Relaxed structures: PtBr2I2

In PtBr2I2, one Pt atom in 5 was replaced by Al, Cr or Ga. All runs used one cell of 25 atoms, in which the atoms and the lattice relaxed.

Al substituting for Pt in PtBr2I2 (C2/m), 1 in 5, relaxed in r2SCAN+D3(BJ):
{"group": "C2/m", "cell": {"a": 17.852, "b": 9.176, "c": 9.244, "beta": 92.13}, "sites": [["Al", "2a", 0, 0, 0], ["Br", "4i", 0.0383, 0.5, 0.8407], ["Br", "4i", 0.0591, 0, 0.767], ["Br", "4i", 0.1399, 0, 0.4386], ["Br", "4i", 0.1624, 0.5, 0.3677], ["Br", "4i", 0.2436, 0.5, 0.0425], ["I", "4h", 0, 0.3025, 0.5], ["I", "8j", 0.1025, 0.2047, 0.1058], ["I", "8j", 0.1994, 0.3024, 0.7041], ["Pt", "4i", 0.0999, 0.5, 0.603], ["Pt", "4i", 0.1991, 0, 0.199]]}

Al substituting for Pt in PtBr2I2 (C2/m), 1 in 5, relaxed in rVV10:
{"group": "C2/m", "cell": {"a": 18.158, "b": 9.049, "c": 9.311, "beta": 91.34}, "sites": [["Al", "2a", 0, 0, 0], ["Br", "4i", 0.037, 0.5, 0.8443], ["Br", "4i", 0.0602, 0, 0.7622], ["Br", "4i", 0.1395, 0, 0.4421], ["Br", "4i", 0.1637, 0.5, 0.3649], ["Br", "4i", 0.2427, 0.5, 0.0477], ["I", "4h", 0, 0.2952, 0.5], ["I", "8j", 0.1012, 0.2107, 0.1049], ["I", "8j", 0.1994, 0.2955, 0.7057], ["Pt", "4i", 0.1, 0.5, 0.6034], ["Pt", "4i", 0.1987, 0, 0.1976]]}

Al substituting for Pt in PtBr2I2 (C2/m), 1 in 5, relaxed in r2SCAN+rVV10:
{"group": "C2/m", "cell": {"a": 17.829, "b": 9.144, "c": 9.221, "beta": 92.11}, "sites": [["Al", "2a", 0, 0, 0], ["Br", "4i", 0.0383, 0.5, 0.8414], ["Br", "4i", 0.0592, 0, 0.7657], ["Br", "4i", 0.14, 0, 0.4392], ["Br", "4i", 0.1625, 0.5, 0.3673], ["Br", "4i", 0.2435, 0.5, 0.0434], ["I", "4h", 0, 0.3017, 0.5], ["I", "8j", 0.1024, 0.2055, 0.1057], ["I", "8j", 0.1994, 0.3017, 0.7044], ["Pt", "4i", 0.0999, 0.5, 0.6031], ["Pt", "4i", 0.1991, 0, 0.1988]]}

Cr substituting for Pt in PtBr2I2 (C2/m), 1 in 5, spin-polarized, relaxed in r2SCAN+D3(BJ):
{"group": "C2/m", "cell": {"a": 17.831, "b": 9.106, "c": 9.22, "beta": 91.87}, "sites": [["Br", "4i", 0.0372, 0.5, 0.8416], ["Br", "4i", 0.06, 0, 0.7605], ["Br", "4i", 0.1406, 0, 0.4378], ["Br", "4i", 0.1625, 0.5, 0.3672], ["Br", "4i", 0.2423, 0.5, 0.0452], ["Cr", "2a", 0, 0, 0], ["I", "4h", 0, 0.301, 0.5], ["I", "8j", 0.1009, 0.2025, 0.1033], ["I", "8j", 0.1987, 0.3011, 0.706], ["Pt", "4i", 0.0995, 0.5, 0.6035], ["Pt", "4i", 0.1999, 0, 0.1972]]}

Cr substituting for Pt in PtBr2I2 (C2/m), 1 in 5, spin-polarized, relaxed in rVV10:
{"group": "C2/m", "cell": {"a": 18.18, "b": 8.993, "c": 9.287, "beta": 91.49}, "sites": [["Br", "4i", 0.0363, 0.5, 0.8443], ["Br", "4i", 0.06, 0, 0.7597], ["Br", "4i", 0.1412, 0, 0.4408], ["Br", "4i", 0.1628, 0.5, 0.3639], ["Br", "4i", 0.2413, 0.5, 0.0496], ["Cr", "2a", 0, 0, 0], ["I", "4h", 0, 0.2932, 0.5], ["I", "8j", 0.0994, 0.207, 0.1013], ["I", "8j", 0.1985, 0.2942, 0.7074], ["Pt", "4i", 0.0996, 0.5, 0.6034], ["Pt", "4i", 0.1997, 0, 0.1958]]}

Cr substituting for Pt in PtBr2I2 (C2/m), 1 in 5, spin-polarized, relaxed in r2SCAN+rVV10:
{"group": "C2/m", "cell": {"a": 17.817, "b": 9.082, "c": 9.203, "beta": 91.93}, "sites": [["Br", "4i", 0.0373, 0.5, 0.8419], ["Br", "4i", 0.0601, 0, 0.7601], ["Br", "4i", 0.1407, 0, 0.4381], ["Br", "4i", 0.1625, 0.5, 0.3667], ["Br", "4i", 0.2423, 0.5, 0.0456], ["Cr", "2a", 0, 0, 0], ["I", "4h", 0, 0.3003, 0.5], ["I", "8j", 0.1008, 0.2031, 0.1032], ["I", "8j", 0.1988, 0.3004, 0.7059], ["Pt", "4i", 0.0995, 0.5, 0.6035], ["Pt", "4i", 0.1998, 0, 0.1971]]}

Cr substituting for Pt in PtBr2I2 (C2/m), 1 in 5, spin-polarized, relaxed in HSE06+D3(BJ):
{"group": "C2/m", "cell": {"a": 17.658, "b": 8.869, "c": 9.041, "beta": 91.67}, "sites": [["Br", "4i", 0.0367, 0.5, 0.8443], ["Br", "4i", 0.0599, 0, 0.7565], ["Br", "4i", 0.1412, 0, 0.4401], ["Br", "4i", 0.1627, 0.5, 0.3651], ["Br", "4i", 0.242, 0.5, 0.049], ["Cr", "2a", 0, 0, 0], ["I", "4h", 0, 0.2981, 0.5], ["I", "8j", 0.1011, 0.2053, 0.1027], ["I", "8j", 0.1984, 0.2985, 0.7069], ["Pt", "4i", 0.0994, 0.5, 0.6039], ["Pt", "4i", 0.2001, 0, 0.1963]]}

Ga substituting for Pt in PtBr2I2 (C2/m), 1 in 5, relaxed in r2SCAN+D3(BJ):
{"group": "C2/m", "cell": {"a": 17.875, "b": 9.149, "c": 9.258, "beta": 92.02}, "sites": [["Br", "4i", 0.0372, 0.5, 0.8408], ["Br", "4i", 0.0602, 0, 0.7612], ["Br", "4i", 0.1408, 0, 0.4383], ["Br", "4i", 0.1625, 0.5, 0.3694], ["Br", "4i", 0.2437, 0.5, 0.0439], ["Ga", "2a", 0, 0, 0], ["I", "4h", 0, 0.3018, 0.5], ["I", "8j", 0.1036, 0.2058, 0.1075], ["I", "8j", 0.1985, 0.302, 0.7059], ["Pt", "4i", 0.0993, 0.5, 0.6038], ["Pt", "4i", 0.1998, 0, 0.1984]]}

Ga substituting for Pt in PtBr2I2 (C2/m), 1 in 5, relaxed in rVV10:
{"group": "C2/m", "cell": {"a": 18.203, "b": 9.012, "c": 9.343, "beta": 91.32}, "sites": [["Br", "4i", 0.0358, 0.5, 0.8438], ["Br", "4i", 0.0618, 0, 0.7519], ["Br", "4i", 0.1412, 0, 0.4407], ["Br", "4i", 0.1636, 0.5, 0.3672], ["Br", "4i", 0.2426, 0.5, 0.0494], ["Ga", "2a", 0, 0, 0], ["I", "4h", 0, 0.2946, 0.5], ["I", "8j", 0.1026, 0.2122, 0.1065], ["I", "8j", 0.1984, 0.2951, 0.7077], ["Pt", "4i", 0.0993, 0.5, 0.6043], ["Pt", "4i", 0.1995, 0, 0.1964]]}

Ga substituting for Pt in PtBr2I2 (C2/m), 1 in 5, relaxed in r2SCAN+rVV10:
{"group": "C2/m", "cell": {"a": 17.853, "b": 9.11, "c": 9.235, "beta": 92.02}, "sites": [["Br", "4i", 0.0374, 0.5, 0.8414], ["Br", "4i", 0.0603, 0, 0.7598], ["Br", "4i", 0.1409, 0, 0.4386], ["Br", "4i", 0.1625, 0.5, 0.3687], ["Br", "4i", 0.2434, 0.5, 0.0445], ["Ga", "2a", 0, 0, 0], ["I", "4h", 0, 0.301, 0.5], ["I", "8j", 0.1034, 0.2065, 0.1069], ["I", "8j", 0.1986, 0.3011, 0.7058], ["Pt", "4i", 0.0994, 0.5, 0.6038], ["Pt", "4i", 0.1997, 0, 0.1981]]}
